Magnetic moments of GdMnGe2O7 (Cmme)

The starting structure is Materials Project mp-1191402.

Method
VASP relaxed the atoms and the lattice in PBE+U, with PBE PAW potentials (O, Mn_pv, Ge_d, Gd), a 520 eV cutoff, Gaussian smearing of 0.05 eV, U = 3.9 eV on Mn d, U = 6 eV on Gd f and 3×3×5 k-points along the computed cell's own vectors. The spins are collinear and spin–orbit coupling is left out, so no moment has an orbital part. An atom's moment is the part within a sphere round it, so the atoms' moments needn't add up to the cell's. In a test, such moments on V to Ni lay typically 0.2 to 0.4 μB from measured ordered moments. In a test, a search of spin orders like the one below ended with antiparallel spins for three in four known antiferromagnets, and with parallel ones for seven in eight ferromagnets.

Computing times, on virtual CPUs of a shared Intel Xeon server
Method | k-points | Work | Runs | Total CPU time
PBE+U (VASP) | 3×3×5 | 1 cell of 22 atoms, relaxed | 4 | 3.4 h
A total includes any relaxation, mostly from another method's geometry, and further runs for band edges, spin states, other properties or references, whose cells and meshes can differ.

The PBE+U formation energy is against the pure elements, each relaxed by the same method but with no U on Mn. It includes the fitted corrections of Wang et al. (2021) that the Materials Project uses: −0.687 eV for each O and −1.668 eV for each Mn. In a test on known compounds, such values lay typically 0.05 eV per atom from measured enthalpies, and over 0.18 in one case of ten. It doesn't show whether the crystal is stable against other compounds.

Results
Net spin moment of the 22-atom cell: PBE+U gives 22.00 μB
Formation energy: PBE+U gives −2.530 eV/atom
Volume: PBE+U gives 11.92 Å³ per atom

In PBE+U the state given has parallel spins, and a gap at the computed k-points. Its spins started with sizes of 5 μB on Mn and 7 μB on Gd. The crystal was first relaxed from a start with parallel spins, and two other patterns of signs were then tried at that geometry. The first state is the one given. The nearest other had antiparallel spins that don't cancel, with a net moment of 8.00 μB for this cell, and lay within 1 meV per atom of Gd or Mn of it, above or below. So small a difference leaves the true order open. The relaxation kept the symmetry of the atoms and their starting spins. Any distortions of under 0.02 Å were then averaged out.

Structure
The crystal is orthorhombic (Cmme). Its 22-atom cell in JSON:
{"lattice_angstrom": [[3.991, -6.8303, 0.0], [3.991, 6.8303, 0.0], [0.0, 0.0, 4.8102]], "species": ["O", "O", "O", "O", "O", "O", "O", "O", "O", "O", "O", "O", "O", "O", "Mn", "Mn", "Ge", "Ge", "Ge", "Ge", "Gd", "Gd"], "fractional": [[0.25, 0.75, 0.3152], [0.75, 0.25, 0.6848], [0.3177, 0.0278, 0.7585], [0.1823, 0.4722, 0.7585], [0.4722, 0.1823, 0.2415], [0.0278, 0.3177, 0.2415], [0.4537, 0.5463, 0.2604], [0.0463, 0.9537, 0.2604], [0.9537, 0.0463, 0.7396], [0.5463, 0.4537, 0.7396], [0.5278, 0.8177, 0.7585], [0.9722, 0.6823, 0.7585], [0.6823, 0.9722, 0.2415], [0.8177, 0.5278, 0.2415], [0.0, 0.5, 0.0], [0.5, 0.0, 0.0], [0.1364, 0.8636, 0.5207], [0.3636, 0.6364, 0.5207], [0.6364, 0.3636, 0.4793], [0.8636, 0.1364, 0.4793], [0.75, 0.75, 0.0], [0.25, 0.25, 0.0]]}

Spin moments in μB, in the same order of atoms:
PBE+U: 0.05 0.05 −0.02 −0.02 −0.02 −0.02 −0.02 −0.02 −0.02 −0.02 −0.02 −0.02 −0.02 −0.02 3.86 3.86 0.01 0.01 0.01 0.01 6.84 6.84